Relaxed structures from a DFT study of interstitial Cr in MoSi2 (P6222)

They can include metastable forms and reference structures, such as a clean host or a free molecule. Learned potentials proposed many of the starting structures, and made any amorphous part.

A periodic cell (CrMo24Si48, charge -4), relaxed in r2SCAN:
73
Lattice="0 -7.9397 -6.5772 0 -7.9397 6.5772 -9.1679 0 -6.5772" pbc="T T T"
Si -8.062 -8.616 -10.924
Mo -5.785 -5.963 -8.769
Si -8.002 -4.612 -8.758
Si -5.689 -8.561 -8.734
Si -8.093 -7.335 -8.738
Mo -7.834 -9.915 -8.584
Si -4.594 -9.191 -6.563
Mo -2.315 -7.865 -6.59
Si -9.162 -6.622 -6.582
Si -4.585 -6.578 -6.574
Si -6.902 -5.239 -6.561
Si -6.9 -2.661 -6.562
Si -9.152 -14.535 -6.547
Si -6.864 -13.222 -6.533
Mo -9.059 -11.953 -6.506
Si -6.817 -10.645 -6.517
Mo -6.864 -7.865 -6.526
Mo -4.706 -3.885 -6.515
Mo -1.187 -9.943 -4.609
Si -5.76 -15.239 -4.373
Si -5.743 -12.538 -4.38
Si -7.988 -11.245 -4.368
Mo -5.738 -9.908 -4.398
Si -8.034 -8.564 -4.382
Si -3.469 -8.546 -4.408
Si -1.122 -7.327 -4.361
Si -5.708 -7.243 -4.39
Mo -8.003 -5.926 -4.386
Mo -3.44 -5.927 -4.383
Si -5.792 -4.59 -4.381
Si -1.149 -4.614 -4.381
Si -8.058 -3.262 -4.39
Mo -5.783 -1.947 -4.36
Mo -8.008 -13.909 -4.34
Si -3.401 -11.27 -4.344
Si -3.485 -3.339 -4.312
Si -0.572 -11.197 -2.565
Mo -1.069 -13.882 -2.272
Si -3.734 -12.759 -2.313
Si -3.449 -15.231 -2.201
Si -5.793 -11.196 -2.168
Mo -8.024 -9.897 -2.189
Mo -3.554 -9.773 -2.23
Si -1.146 -8.756 -2.162
Si -5.735 -8.541 -2.206
Si -8.054 -7.264 -2.196
Si -3.445 -7.266 -2.207
Mo -1.167 -5.963 -2.194
Mo -5.718 -5.94 -2.188
Si -3.413 -4.637 -2.174
Si -5.713 -3.303 -2.159
Si -1.193 -3.325 -2.189
Mo -3.452 -1.966 -2.18
Si -7.874 -4.633 -2.135
Cr -2.249 -11.625 -1.39
Si -0.009 -9.268 0.031
Si -4.683 -9.215 -0.017
Mo -6.895 -7.915 0.01
Mo -2.288 -7.921 0.041
Si -4.597 -6.647 -0.017
Si -2.311 -5.271 -0.016
Mo -4.568 -3.98 0.013
Mo -0.02 -3.981 -0.041
Si -2.328 -2.689 -0.04
Si -0.015 -1.248 -0.045
Si -2.213 -13.256 0.078
Si -2.468 -10.402 0.305
Mo -3.492 -5.977 2.128
Si -1.208 -4.604 2.139
Si -3.498 -8.572 2.205
Si -1.093 -7.269 2.196
Mo -1.143 -9.879 2.268
Si -1.11 -8.519 4.394

A periodic cell (CrMo24Si48, atomic moments summing to 1.7 μB), relaxed in r2SCAN:
73
Lattice="0 -7.9397 -6.5772 0 -7.9397 6.5772 -9.1679 0 -6.5772" pbc="T T T"
Si -8.02 -8.574 -10.954
Mo -8.04 -9.929 -8.805
Si -5.837 -8.675 -8.803
Si -8.068 -7.291 -8.809
Mo -5.826 -5.941 -8.788
Si -8.027 -4.627 -8.808
Si -3.932 -7.327 -8.44
Si -9.13 -6.61 -6.684
Si -9.149 -14.591 -6.632
Si -6.891 -13.215 -6.603
Mo -9.158 -11.889 -6.587
Si -6.885 -10.622 -6.596
Si -4.639 -9.25 -6.602
Mo -6.909 -7.953 -6.583
Mo -2.297 -7.954 -6.588
Si -6.915 -5.255 -6.598
Mo -4.587 -3.986 -6.582
Si -6.85 -2.697 -6.599
Si -9.081 -1.346 -6.463
Si -4.696 -6.559 -6.429
Si -5.717 -15.227 -4.416
Mo -8.044 -13.901 -4.424
Si -5.761 -12.571 -4.43
Si -8.014 -11.263 -4.42
Si -3.449 -11.278 -4.409
Mo -5.733 -9.932 -4.41
Mo -1.159 -9.925 -4.411
Si -8.042 -8.611 -4.388
Si -3.467 -8.608 -4.419
Si -5.753 -7.324 -4.359
Si -1.138 -7.297 -4.423
Mo -8.006 -5.952 -4.419
Mo -3.441 -5.962 -4.394
Si -5.755 -4.622 -4.39
Si -1.165 -4.628 -4.439
Si -8.016 -3.326 -4.402
Si -3.428 -3.325 -4.403
Mo -5.747 -2.008 -4.419
Mo -1.065 -13.796 -2.191
Si -3.412 -12.597 -2.227
Si -5.734 -11.284 -2.227
Si -1.178 -11.254 -2.209
Mo -7.958 -9.972 -2.203
Mo -3.458 -9.947 -2.225
Si -5.719 -8.616 -2.209
Si -1.137 -8.603 -2.226
Si -8.05 -7.298 -2.217
Si -3.484 -7.312 -2.227
Mo -5.743 -5.968 -2.219
Mo -1.157 -5.963 -2.235
Si -7.985 -4.613 -2.204
Si -3.444 -4.634 -2.202
Si -1.213 -3.424 -2.236
Si -5.763 -3.335 -2.203
Mo -3.485 -2.035 -2.185
Si -4.609 -9.26 -0.06
Mo -2.305 -7.956 -0.082
Si -2.3 -13.225 -0.039
Si -2.288 -10.627 -0.025
Si -0.017 -9.246 -0.019
Mo -6.873 -7.95 -0.01
Si -4.598 -6.651 -0.033
Si -2.317 -5.282 -0.021
Mo -4.605 -3.966 -0.034
Mo -0.01 -3.984 -0.009
Si -2.293 -2.694 -0.017
Si -0.993 -7.228 1.92
Si -3.521 -8.655 2.049
Mo -3.501 -5.925 2.113
Mo -1.153 -9.948 2.167
Si -1.183 -4.613 2.182
Cr -2.227 -7.728 3.617
Si -0.929 -8.974 4.647

A periodic cell (CrMo24Si48, atomic moments summing to 1.7 μB), relaxed in r2SCAN:
73
Lattice="0 -7.9397 -6.5772 0 -7.9397 6.5772 -9.1679 0 -6.5772" pbc="T T T"
Si -8.009 -8.566 -10.921
Mo -7.872 -9.879 -8.765
Si -5.672 -8.58 -8.759
Si -8.004 -7.272 -8.761
Mo -5.716 -5.951 -8.754
Si -7.974 -4.604 -8.772
Si -9.122 -14.573 -6.574
Si -6.869 -13.211 -6.565
Mo -9.126 -12.015 -6.557
Mo -4.55 -11.892 -6.561
Si -6.853 -10.614 -6.567
Si -4.56 -9.224 -6.562
Si -4.534 -6.622 -6.565
Si -9.137 -6.534 -6.593
Si -6.866 -5.261 -6.559
Mo -9.146 -3.944 -6.561
Si -6.853 -2.674 -6.557
Mo -6.798 -7.863 -6.537
Mo -2.264 -7.949 -6.545
Mo -4.608 -3.995 -6.546
Si -9.155 -1.29 -6.542
Si -8.95 -8.924 -6.291
Si -5.703 -15.22 -4.366
Mo -7.98 -13.894 -4.358
Si -5.733 -12.552 -4.375
Si -3.419 -11.28 -4.364
Si -7.992 -11.247 -4.397
Mo -5.723 -9.908 -4.394
Si -3.445 -8.578 -4.363
Si -5.661 -7.263 -4.362
Si -1.097 -7.208 -4.45
Mo -3.422 -5.942 -4.366
Si -5.748 -4.606 -4.356
Si -1.153 -4.591 -4.393
Mo -5.69 -1.978 -4.406
Mo -1.133 -9.916 -4.328
Mo -8.003 -5.931 -4.349
Si -7.987 -3.291 -4.348
Si -3.457 -3.33 -4.307
Si -7.904 -8.545 -4.25
Si -1.355 -11.603 -2.446
Si -1.228 -8.298 -2.36
Si -3.441 -15.24 -2.191
Mo -1.157 -13.982 -2.2
Si -3.499 -12.615 -2.167
Si -5.743 -11.241 -2.187
Mo -8.007 -9.925 -2.171
Mo -3.486 -9.937 -2.216
Si -5.694 -8.591 -2.179
Si -3.5 -7.261 -2.169
Mo -5.711 -5.947 -2.175
Mo -1.132 -5.875 -2.202
Si -7.971 -4.587 -2.173
Si -3.403 -4.606 -2.165
Si -5.726 -3.291 -2.17
Si -1.155 -3.285 -2.188
Mo -3.412 -1.969 -2.181
Si -8.031 -7.27 -2.145
Cr -0.92 -10.014 -1.136
Si -2.273 -13.231 0.01
Si -4.595 -9.202 0.003
Mo -6.866 -7.934 0.016
Mo -2.281 -7.875 0.035
Si -4.563 -6.625 0.029
Si -2.318 -5.272 -0.01
Si -2.262 -2.662 0.032
Si -2.515 -10.663 0.16
Si -1.127 -4.723 2.085
Mo -1.134 -9.913 2.174
Si -3.453 -8.581 2.189
Si -1.097 -7.305 2.192
Mo -3.445 -5.944 2.198
Si -1.105 -8.619 4.394

A periodic cell (CrMo24Si48), relaxed in r2SCAN:
73
Lattice="0 -7.9397 -6.5772 0 -7.9397 6.5772 -9.1679 0 -6.5772" pbc="T T T"
Si -8.019 -8.571 -10.96
Mo -8.04 -9.929 -8.804
Si -5.846 -8.681 -8.804
Si -8.072 -7.291 -8.808
Mo -5.827 -5.944 -8.788
Si -8.028 -4.628 -8.809
Si -3.944 -7.346 -8.444
Si -9.132 -6.609 -6.676
Si -9.148 -14.586 -6.636
Si -6.887 -13.22 -6.601
Mo -9.161 -11.895 -6.589
Si -6.884 -10.625 -6.6
Si -4.644 -9.252 -6.593
Mo -6.913 -7.955 -6.58
Mo -2.296 -7.953 -6.6
Si -6.913 -5.253 -6.598
Mo -4.586 -3.986 -6.586
Si -6.85 -2.694 -6.604
Si -9.084 -1.337 -6.476
Si -4.693 -6.558 -6.435
Si -5.712 -15.227 -4.415
Mo -8.045 -13.904 -4.425
Si -5.76 -12.575 -4.426
Si -8.016 -11.265 -4.421
Si -3.441 -11.272 -4.407
Mo -5.737 -9.934 -4.407
Mo -1.158 -9.912 -4.419
Si -8.054 -8.609 -4.388
Si -3.47 -8.608 -4.419
Si -5.754 -7.322 -4.358
Si -1.14 -7.295 -4.426
Mo -3.441 -5.969 -4.4
Mo -7.997 -5.945 -4.414
Si -5.753 -4.617 -4.391
Si -1.17 -4.631 -4.44
Si -8.009 -3.323 -4.403
Si -3.429 -3.333 -4.401
Mo -5.745 -2.001 -4.428
Mo -1.066 -13.782 -2.221
Si -3.413 -12.59 -2.226
Si -5.738 -11.283 -2.227
Si -1.173 -11.248 -2.216
Mo -7.97 -9.972 -2.206
Mo -3.458 -9.944 -2.225
Si -5.719 -8.614 -2.209
Si -1.137 -8.605 -2.223
Si -8.066 -7.303 -2.229
Si -3.481 -7.308 -2.227
Mo -5.737 -5.965 -2.218
Mo -1.16 -5.965 -2.233
Si -7.979 -4.601 -2.201
Si -3.45 -4.639 -2.196
Si -1.212 -3.439 -2.231
Si -5.733 -3.329 -2.206
Mo -3.473 -2.059 -2.154
Si -2.3 -13.232 -0.053
Si -4.603 -9.254 -0.057
Mo -2.303 -7.953 -0.081
Si -2.287 -10.628 -0.026
Si -0.021 -9.242 -0.018
Mo -6.873 -7.944 -0.017
Si -4.591 -6.655 -0.031
Si -2.319 -5.278 -0.016
Mo -4.608 -3.978 -0.016
Mo -0.002 -3.982 -0.008
Si -2.287 -2.711 -0.008
Si -1.014 -7.19 1.935
Si -3.501 -8.685 2.071
Mo -3.467 -5.915 2.117
Mo -1.166 -9.947 2.168
Si -1.171 -4.596 2.173
Cr -2.239 -7.722 3.627
Si -0.966 -9.003 4.641

A periodic cell (CrMo24Si48, atomic moments summing to 3.4 μB), relaxed in r2SCAN:
73
Lattice="0 -7.9397 -6.5772 0 -7.9397 6.5772 -9.1679 0 -6.5772" pbc="T T T"
Si -8.044 -8.589 -10.954
Mo -8.045 -9.934 -8.792
Si -5.778 -8.644 -8.784
Si -8.055 -7.307 -8.81
Mo -5.82 -5.948 -8.765
Si -8.028 -4.625 -8.795
Si -3.783 -7.21 -8.527
Si -9.099 -6.594 -6.711
Si -9.156 -14.586 -6.611
Si -6.895 -13.212 -6.591
Mo -9.164 -11.911 -6.584
Si -6.883 -10.626 -6.592
Si -4.621 -9.252 -6.608
Mo -6.891 -7.962 -6.585
Mo -2.304 -7.949 -6.583
Si -6.896 -5.249 -6.593
Mo -4.594 -3.982 -6.587
Si -6.879 -2.709 -6.593
Si -4.665 -6.601 -6.473
Si -9.115 -1.343 -6.483
Si -5.755 -15.215 -4.396
Mo -8.05 -13.904 -4.405
Si -5.763 -12.568 -4.407
Si -8.02 -11.272 -4.409
Si -3.447 -11.268 -4.406
Mo -5.73 -9.934 -4.4
Mo -1.162 -9.931 -4.401
Si -7.992 -8.642 -4.39
Si -3.46 -8.603 -4.405
Si -5.733 -7.309 -4.374
Si -1.149 -7.3 -4.407
Mo -3.448 -5.966 -4.397
Mo -7.967 -5.95 -4.422
Si -5.743 -4.623 -4.384
Si -1.162 -4.631 -4.414
Si -3.411 -3.37 -4.389
Si -8.034 -3.341 -4.386
Mo -5.799 -2.015 -4.421
Mo -1.085 -13.823 -2.203
Si -3.41 -12.548 -2.21
Si -5.754 -11.279 -2.217
Si -1.172 -11.268 -2.197
Mo -7.975 -9.957 -2.188
Mo -3.451 -9.93 -2.209
Si -5.731 -8.594 -2.225
Si -1.147 -8.604 -2.198
Si -8.026 -7.272 -2.204
Si -3.472 -7.3 -2.198
Mo -5.737 -5.968 -2.206
Mo -1.168 -5.969 -2.214
Si -8.007 -4.63 -2.191
Si -3.443 -4.631 -2.184
Si -1.208 -3.371 -2.212
Si -5.771 -3.332 -2.194
Mo -3.51 -2.05 -2.203
Si -4.671 -9.285 -0.12
Si -2.304 -13.229 -0.04
Si -2.287 -10.621 -0.008
Si -0.004 -9.254 -0.004
Mo -2.305 -7.952 -0.011
Mo -6.885 -7.941 -0.004
Si -4.603 -6.645 0.004
Si -2.324 -5.289 0.006
Mo -4.612 -3.975 -0.016
Mo -0.015 -3.98 -0.01
Si -2.304 -2.679 -0.026
Si -3.693 -8.784 1.945
Si -0.83 -7.227 1.913
Mo -1.108 -9.995 2.175
Mo -3.526 -5.881 2.177
Si -1.198 -4.615 2.187
Cr -2.302 -7.881 3.282
Si -0.903 -8.779 4.609

A periodic cell (CrMo54Si108, charge +2), relaxed in r2SCAN:
163
Lattice="0 0 13.1544 13.7519 0 0 6.876 11.9095 0" pbc="T T T"
Mo 6.89 0.014 0.007
Mo 11.457 0.005 0.006
Si 4.587 1.293 0.003
Si 9.168 1.301 0.005
Si 13.751 1.302 0.006
Si 2.296 2.662 0.006
Si 6.879 2.663 0.003
Si 11.458 2.67 0.01
Mo 4.589 3.963 0.002
Mo 9.166 3.98 0.003
Mo 13.755 3.961 0.004
Si 16.066 5.249 0.014
Si 6.87 5.263 0.01
Si 11.465 5.267 0.003
Si 4.584 6.629 0.011
Si 9.142 6.631 0.019
Mo 6.86 7.933 0.024
Mo 16.061 7.931 0.02
Si 13.779 9.226 0.012
Si 18.334 9.237 0.014
Si 6.841 10.629 0.009
Si 16.051 10.611 0.012
Mo 9.166 11.902 0.002
Si 13.806 6.607 0.071
Si 9.065 9.332 0.146
Si 3.461 0.649 2.197
Si 8.042 0.655 2.191
Si 12.623 0.654 2.197
Mo 1.148 1.981 2.195
Mo 5.729 1.984 2.194
Mo 10.313 1.989 2.196
Si 3.423 3.312 2.196
Si 8.001 3.313 2.193
Si 12.587 3.319 2.196
Si 5.75 4.611 2.198
Si 10.333 4.619 2.195
Si 14.923 4.609 2.2
Mo 3.442 5.946 2.198
Mo 8.022 5.949 2.201
Mo 12.607 5.953 2.197
Si 5.7 7.282 2.197
Si 10.295 7.288 2.193
Si 14.894 7.283 2.205
Si 8.016 8.572 2.233
Si 12.628 8.587 2.191
Si 17.217 8.588 2.198
Mo 10.319 9.926 2.205
Mo 14.899 9.923 2.194
Mo 19.48 9.927 2.201
Si 7.995 11.266 2.206
Si 12.589 11.264 2.184
Si 17.17 11.264 2.196
Si 14.903 8.571 4.345
Si 5.706 0.649 4.382
Si 1.124 0.655 4.388
Si 10.295 0.654 4.382
Mo 3.438 1.984 4.386
Mo 8.018 1.981 4.387
Mo 12.605 1.989 4.385
Si 5.744 3.312 4.383
Si 10.332 3.319 4.383
Si 14.919 3.313 4.386
Si 3.417 4.611 4.382
Si 7.995 4.609 4.379
Si 12.585 4.618 4.384
Mo 5.725 5.946 4.383
Mo 14.897 5.949 4.381
Mo 10.311 5.952 4.385
Si 8.025 7.284 4.374
Si 12.623 7.288 4.387
Si 17.219 7.282 4.382
Si 5.701 8.588 4.381
Si 10.29 8.587 4.388
Mo 8.019 9.922 4.387
Mo 12.6 9.927 4.375
Mo 17.19 9.927 4.38
Si 10.33 11.264 4.395
Si 14.925 11.266 4.373
Si 19.501 11.264 4.383
Si 13.858 9.335 6.431
Si 9.112 6.607 6.509
Mo 2.277 0.014 6.57
Mo 11.461 0.005 6.57
Si 4.58 1.293 6.577
Si 9.168 1.303 6.574
Si 13.751 1.3 6.574
Si 2.287 2.662 6.577
Si 6.87 2.663 6.575
Si 11.46 2.67 6.57
Mo 4.578 3.962 6.575
Mo 9.164 3.961 6.572
Mo 13.753 3.979 6.573
Si 6.853 5.249 6.567
Si 11.454 5.266 6.576
Si 16.049 5.262 6.57
Si 4.582 6.629 6.57
Si 13.777 6.63 6.56
Mo 6.856 7.931 6.557
Mo 11.454 7.919 6.582
Mo 16.059 7.932 6.553
Si 9.14 9.226 6.569
Si 18.338 9.237 6.566
Si 6.868 10.612 6.568
Si 11.449 10.599 6.59
Si 16.079 10.629 6.572
Mo 13.753 11.901 6.576
Si 13.044 8.504 8.428
Si 10.151 7.106 8.62
Si 7.982 8.596 8.749
Mo 10.195 9.965 8.729
Si 3.449 0.649 8.773
Si 8.049 0.654 8.767
Si 12.617 0.661 8.765
Mo 5.731 1.973 8.771
Mo 10.316 1.988 8.771
Mo 14.888 1.988 8.776
Si 3.415 3.305 8.768
Si 7.991 3.306 8.764
Si 12.591 3.318 8.76
Si 5.737 4.592 8.77
Si 10.329 4.578 8.77
Si 14.92 4.606 8.769
Mo 3.447 5.944 8.773
Mo 7.983 5.931 8.752
Mo 12.614 5.945 8.776
Si 15.01 7.235 8.8
Si 5.696 7.281 8.759
Si 17.232 8.595 8.764
Mo 14.974 9.933 8.766
Mo 19.47 9.925 8.764
Si 12.583 11.229 8.788
Si 7.957 11.285 8.764
Si 17.194 11.275 8.774
Cr 11.463 8.372 9.863
Si 7.913 7.235 10.936
Si 10.335 11.232 10.946
Si 5.717 0.648 10.961
Si 1.117 0.654 10.967
Si 10.301 0.661 10.969
Mo 3.436 1.974 10.965
Mo 8.03 1.988 10.96
Mo 12.602 1.988 10.964
Si 5.752 3.305 10.966
Si 10.328 3.318 10.974
Si 14.928 3.307 10.97
Si 3.43 4.593 10.965
Si 7.998 4.606 10.965
Si 12.589 4.578 10.963
Mo 5.72 5.945 10.963
Mo 10.305 5.946 10.958
Mo 14.935 5.931 10.983
Si 17.223 7.281 10.975
Si 5.688 8.594 10.97
Si 14.936 8.596 10.985
Mo 7.944 9.933 10.969
Mo 17.201 9.925 10.971
Mo 12.722 9.963 11.007
Si 14.962 11.285 10.971
Si 19.477 11.274 10.96
Si 12.766 7.105 11.114
Si 9.881 8.511 11.297
Si 11.468 10.599 13.145
Mo 11.464 7.92 13.151

A periodic cell (CrMo54Si108, atomic moments summing to 1.7 μB), relaxed in r2SCAN:
163
Lattice="0 0 13.1544 13.7519 0 0 6.876 11.9095 0" pbc="T T T"
Mo 2.284 0.002 0.011
Mo 6.886 0.032 0.038
Mo 11.45 0.009 0.014
Si 4.586 1.3 0.009
Si 9.16 1.308 0.018
Si 13.747 1.306 0.009
Si 2.292 2.666 0.008
Si 6.876 2.661 0.017
Si 11.452 2.663 0.015
Mo 9.155 3.949 0.032
Mo 4.586 3.967 0.011
Mo 13.751 3.963 0.014
Si 6.866 5.261 0.018
Si 11.455 5.253 -0.001
Si 16.066 5.251 0.015
Si 4.579 6.635 0.015
Si 9.132 6.638 0.004
Mo 6.852 7.933 0.037
Mo 16.055 7.941 0.025
Si 18.327 9.241 0.016
Si 6.835 10.633 0.019
Si 16.043 10.62 0.013
Si 13.813 6.606 0.087
Si 9.074 9.315 0.128
Si 3.458 0.65 2.2
Si 8.042 0.656 2.202
Si 12.619 0.655 2.2
Mo 1.146 1.983 2.196
Mo 5.724 1.987 2.208
Mo 10.313 1.985 2.21
Si 3.421 3.313 2.198
Si 7.995 3.313 2.204
Si 12.58 3.321 2.2
Si 5.748 4.612 2.204
Si 10.329 4.619 2.198
Si 14.922 4.611 2.203
Mo 3.438 5.949 2.205
Mo 8.026 5.951 2.208
Mo 12.595 5.96 2.194
Si 5.697 7.286 2.202
Si 10.297 7.289 2.186
Si 14.887 7.293 2.213
Si 8.022 8.577 2.231
Si 12.618 8.592 2.181
Si 17.211 8.591 2.2
Mo 10.322 9.922 2.204
Mo 14.891 9.923 2.199
Mo 19.476 9.929 2.206
Si 7.993 11.265 2.209
Si 12.582 11.265 2.19
Si 17.165 11.265 2.201
Si 5.703 0.649 4.388
Si 1.12 0.656 4.386
Si 10.294 0.654 4.388
Mo 3.439 1.988 4.38
Mo 8.016 1.983 4.391
Mo 12.6 1.985 4.378
Si 5.741 3.314 4.39
Si 10.334 3.321 4.388
Si 14.919 3.313 4.384
Si 3.413 4.611 4.385
Si 7.992 4.612 4.386
Si 12.584 4.619 4.39
Mo 5.724 5.95 4.383
Mo 10.319 5.96 4.394
Mo 14.888 5.952 4.38
Si 8.026 7.294 4.375
Si 12.618 7.289 4.402
Si 17.218 7.286 4.386
Si 5.702 8.591 4.388
Si 10.294 8.592 4.406
Si 14.894 8.575 4.355
Mo 8.023 9.923 4.389
Mo 12.593 9.922 4.384
Mo 17.189 9.929 4.382
Si 10.332 11.265 4.398
Si 14.921 11.265 4.378
Si 19.502 11.266 4.386
Mo 2.275 0.028 6.549
Si 9.102 6.606 6.503
Si 13.845 9.313 6.456
Mo 6.88 0.002 6.576
Mo 11.464 0.006 6.573
Si 4.575 1.299 6.579
Si 9.167 1.306 6.579
Si 13.754 1.306 6.57
Si 2.285 2.661 6.571
Si 6.869 2.666 6.58
Si 11.461 2.663 6.573
Mo 13.759 3.948 6.555
Mo 4.575 3.966 6.576
Mo 9.162 3.961 6.574
Si 6.847 5.25 6.573
Si 11.46 5.254 6.589
Si 16.046 5.261 6.571
Si 4.582 6.634 6.574
Si 13.78 6.635 6.587
Mo 6.859 7.939 6.563
Mo 11.458 7.935 6.624
Mo 16.062 7.931 6.551
Si 9.145 9.245 6.601
Si 18.338 9.239 6.572
Si 6.87 10.618 6.574
Si 11.447 10.608 6.605
Si 16.079 10.634 6.569
Si 13.008 8.617 8.51
Si 10.088 7.089 8.605
Mo 12.661 5.906 8.745
Mo 14.993 9.946 8.747
Si 3.433 0.651 8.772
Si 8.053 0.654 8.774
Si 12.624 0.661 8.768
Mo 5.727 1.984 8.768
Mo 10.314 1.987 8.772
Mo 14.891 1.987 8.778
Si 3.412 3.305 8.769
Si 7.987 3.311 8.773
Si 12.599 3.318 8.759
Si 5.726 4.596 8.776
Si 10.342 4.578 8.778
Si 14.914 4.606 8.759
Mo 3.446 5.946 8.772
Mo 7.958 5.926 8.753
Si 14.975 7.239 8.786
Si 5.699 7.285 8.767
Si 7.996 8.611 8.769
Si 17.222 8.597 8.766
Mo 19.47 9.929 8.767
Mo 10.207 10.008 8.768
Si 7.985 11.273 8.764
Si 12.568 11.271 8.778
Si 17.199 11.278 8.777
Cr 11.46 8.141 9.875
Si 1.108 0.653 10.968
Si 5.727 0.651 10.97
Si 10.288 0.661 10.974
Mo 3.433 1.982 10.974
Mo 8.021 1.987 10.965
Mo 12.598 1.985 10.969
Si 5.748 3.305 10.973
Si 10.313 3.318 10.982
Si 14.925 3.31 10.97
Si 3.433 4.594 10.966
Si 7.998 4.605 10.983
Si 12.572 4.574 10.962
Mo 5.713 5.945 10.971
Mo 10.25 5.903 11.001
Mo 14.955 5.925 10.988
Si 7.93 7.234 10.957
Si 17.214 7.285 10.975
Si 5.689 8.597 10.977
Si 14.915 8.61 10.972
Mo 7.92 9.944 10.994
Mo 17.194 9.929 10.976
Mo 12.706 10.009 10.973
Si 10.345 11.265 10.964
Si 14.928 11.273 10.977
Si 19.467 11.277 10.966
Si 12.818 7.075 11.144
Si 9.895 8.596 11.227
Mo 11.455 7.936 13.114
Si 13.769 9.245 13.139
Si 11.468 10.609 13.137

A periodic cell (CrMo54Si108, charge -2, atomic moments summing to 1.6 μB), relaxed in r2SCAN:
163
Lattice="0 0 13.1544 13.7519 0 0 6.876 11.9095 0" pbc="T T T"
Si 11.473 2.628 0.008
Mo 4.595 3.975 0.001
Mo 9.169 3.963 0.003
Si 11.455 5.263 -0.001
Si 9.171 6.65 -0.001
Mo 11.457 7.95 0.003
Mo 16.031 7.938 0.002
Si 9.153 9.284 0.008
Cr 13.751 0.003 1.122
Si 3.521 0.705 2.192
Si 8.026 0.655 2.193
Mo 5.739 1.994 2.19
Mo 10.253 2.018 2.225
Si 3.426 3.333 2.213
Si 7.982 3.339 2.199
Si 12.617 3.281 2.182
Si 5.746 4.629 2.196
Si 10.344 4.62 2.192
Si 14.93 4.614 2.198
Mo 12.616 5.946 2.188
Mo 3.438 5.955 2.195
Mo 8.013 5.965 2.188
Si 5.697 7.297 2.198
Si 10.284 7.291 2.192
Si 14.881 7.282 2.196
Si 8.011 8.629 2.182
Si 12.645 8.572 2.199
Si 17.202 8.577 2.214
Mo 10.375 9.893 2.226
Mo 14.889 9.916 2.191
Si 17.106 11.205 2.193
Si 12.601 11.256 2.193
Mo 1.237 2.034 2.266
Mo 19.393 9.878 2.265
Si 12.249 0.655 2.443
Si 8.375 11.254 2.442
Si 10.26 0.638 4.416
Si 1.114 0.684 4.428
Si 5.722 0.66 4.394
Mo 3.487 2.007 4.425
Mo 8.003 1.989 4.396
Si 5.747 3.325 4.397
Si 10.317 3.343 4.399
Si 14.942 3.344 4.4
Si 3.43 4.63 4.393
Si 7.995 4.629 4.385
Si 12.583 4.617 4.378
Mo 5.725 5.948 4.389
Mo 10.312 5.956 4.378
Mo 14.9 5.964 4.388
Si 8.043 7.295 4.378
Si 12.631 7.283 4.385
Si 17.196 7.281 4.393
Si 5.683 8.568 4.399
Si 10.308 8.569 4.399
Si 14.878 8.586 4.397
Mo 12.622 9.923 4.396
Mo 17.136 9.904 4.426
Si 19.51 11.226 4.429
Si 10.365 11.273 4.416
Si 14.903 11.252 4.395
Mo 12.567 2.016 4.455
Mo 8.058 9.896 4.455
Mo 2.298 0.009 6.587
Mo 6.875 0.002 6.581
Si 4.598 1.298 6.584
Si 9.156 1.303 6.585
Si 13.749 1.303 6.597
Si 2.301 2.68 6.583
Si 6.874 2.678 6.578
Si 11.444 2.688 6.59
Mo 4.588 3.985 6.593
Mo 9.163 3.979 6.578
Mo 13.757 3.986 6.582
Si 6.873 5.273 6.578
Si 11.459 5.279 6.574
Si 16.046 5.279 6.58
Si 4.581 6.633 6.58
Si 9.166 6.634 6.574
Si 13.753 6.639 6.578
Mo 6.869 7.927 6.582
Mo 11.463 7.934 6.578
Mo 16.038 7.928 6.593
Si 9.182 9.224 6.59
Si 13.752 9.234 6.579
Si 18.325 9.233 6.584
Si 6.877 10.609 6.597
Si 11.47 10.61 6.585
Si 16.028 10.615 6.585
Mo 18.327 11.904 6.588
Si 12.626 0.653 8.75
Si 8.001 11.259 8.749
Si 3.472 0.655 8.762
Si 8.034 0.652 8.766
Mo 1.155 1.989 8.759
Mo 5.745 1.984 8.755
Mo 10.299 1.988 8.762
Si 3.421 3.336 8.762
Si 8.002 3.319 8.768
Si 12.58 3.342 8.755
Si 5.755 4.617 8.768
Si 10.328 4.624 8.771
Si 14.922 4.631 8.761
Mo 8.026 5.95 8.769
Mo 3.438 5.955 8.766
Mo 12.602 5.961 8.769
Si 5.706 7.28 8.762
Si 10.3 7.288 8.772
Si 14.872 7.293 8.768
Si 8.048 8.569 8.755
Si 12.625 8.592 8.768
Si 17.207 8.575 8.763
Mo 10.329 9.923 8.762
Mo 14.884 9.926 8.756
Mo 19.473 9.922 8.76
Si 12.593 11.258 8.766
Si 17.156 11.257 8.762
Si 1.157 0.627 10.914
Si 10.261 0.642 10.947
Mo 3.479 2.017 10.922
Mo 12.595 2.031 10.889
Si 5.752 3.319 10.95
Si 14.945 3.342 10.932
Si 12.573 4.642 10.948
Si 8.052 7.27 10.948
Si 5.681 8.57 10.932
Mo 8.029 9.881 10.889
Mo 17.146 9.895 10.922
Si 10.364 11.27 10.947
Si 19.469 11.284 10.915
Si 5.722 0.656 10.952
Mo 8.012 1.988 10.956
Si 10.335 3.321 10.967
Si 3.431 4.628 10.953
Si 8.003 4.614 10.961
Mo 5.723 5.942 10.95
Mo 10.312 5.956 10.966
Mo 14.902 5.969 10.95
Si 12.622 7.298 10.961
Si 17.194 7.284 10.953
Si 10.29 8.591 10.967
Si 14.874 8.593 10.95
Mo 12.612 9.924 10.956
Si 14.903 11.255 10.953
Si 13.915 1.593 12.902
Si 6.713 10.321 12.904
Mo 2.373 0.049 13.083
Mo 6.875 0.002 13.148
Si 4.598 1.301 13.131
Si 9.165 1.287 13.146
Si 6.88 2.666 13.149
Mo 13.752 4.027 13.119
Si 6.88 5.251 13.147
Si 13.746 6.662 13.147
Mo 6.874 7.887 13.119
Si 13.746 9.246 13.15
Si 11.461 10.625 13.147
Si 16.028 10.61 13.131
Mo 18.253 11.863 13.084
Si 2.359 2.695 13.152
Si 16.046 5.283 13.153
Si 4.579 6.629 13.153
Si 18.267 9.218 13.152
